Trigonal CsNaCrCl6 from first principles

CsNaCrCl6 was derived from CsNaMoCl6 (P312) by replacing Mo by Cr.

r2SCAN: meta-GGA DFT (our DFT code), gave the structure
HSE06: hybrid DFT (our DFT code), relaxed for itself
PBEsol: plane-wave DFT (our DFT code), relaxed for itself

Computing times, on virtual CPUs of a shared Intel Xeon server
Method | k-points | One run
r2SCAN (our DFT code) | 5×5×4 | 4.2 min on 2 CPUs
PBEsol (our DFT code) | 5×5×4 | 2.4 min on 1 CPU
MVS (VASP) | 5×5×4 | not given
r2SCAN+rVV10 (our DFT code) | 5×5×4 | 3.7 min on 1 CPU
HSE12s (VASP) | 3×3×2 | not given
HSE06 (our DFT code) | 5×5×4 | 3.2 min on 8 CPUs
PBEsol+DMFT (w2dynamics) | 6×6×4 | not given
One run is the wall time to compute the 9-atom cell from scratch, at fixed geometry with those k-points, plus any analysis of its bands, orbitals and charges, which differs between methods. DMFT's k-points and times are for primitive cells, which can have fewer atoms, and one run covers its bands and all the iterations of its loop.

r2SCAN tends to overstate a metal's moments. HSE06 tends to make a metal's bands too wide and its moments too large, so a GGA is often nearer to measurement. The density of states is a broadened average over interpolated bands, and can be 20% or more from the value at the Fermi level itself. Bulk CsNaCrCl6 was computed with parallel spins. At its relaxed geometry under PBEsol, the lower of two antiparallel starts ends within 15 meV per magnetic atom, so the true order is left open. A review of the runs doubts the highest phonon at Γ from HSE06 (our DFT code), as the run may have ended in a false, metastable or unconverged electronic or spin state.

data_CsNaCrCl6
_symmetry_space_group_name_H-M 'P312'
_symmetry_Int_Tables_number 149
_cell_length_a 6.732
_cell_length_b 6.732
_cell_length_c 7.516
_cell_angle_alpha 90
_cell_angle_beta 90
_cell_angle_gamma 120
loop_
_atom_site_label
_atom_site_fract_x
_atom_site_fract_y
_atom_site_fract_z
Na1 0.3333 0.6667 0.5
Cl1 0.654 0.0489 0.3207
Cr1 0.6667 0.3333 0.5
Cs1 0 0 0

Property | r2SCAN | HSE06 | PBEsol
Formation energy (eV/atom) | −1.593 | −1.404 | −1.388
Spin moment per atom (μB) | 0.22 | 0.22 | 0.22
Volume per atom (Å³) | 32.78 | 34.00 | 31.91
Density of states at E_F (states/eV per atom) | 0.90 | 0.56 | 0.83
Highest phonon at Γ (cm⁻¹) | 333 | 378 | 335

It has no band gap in r2SCAN, and the states at the Fermi level are mainly Cl p and Cr d. It has none in HSE06 either. LDA+U in the program VASP disagrees on the density of states at E_F, giving 1.47 states/eV per atom. The hybrid HSE06 in the program VASP has no result, as it failed a test of convergence. Dynamical mean-field theory (PBEsol+DMFT in w2dynamics; U = 5.7 eV and J = 0.7 eV on Cr d; a static U of 4 eV on Cl p) describes the paramagnet at 600 K. Such results depend on U and J, and some true Mott insulators stay metals. The paramagnet is a metal whose carriers scatter strongly off the large moments of Cr, so no mass enhancement is given. It has unscreened d moments of up to 2.2 μB.

At 0 K, r2SCAN finds it unstable, with imaginary vibration at the zone centre (down to 405i cm⁻¹).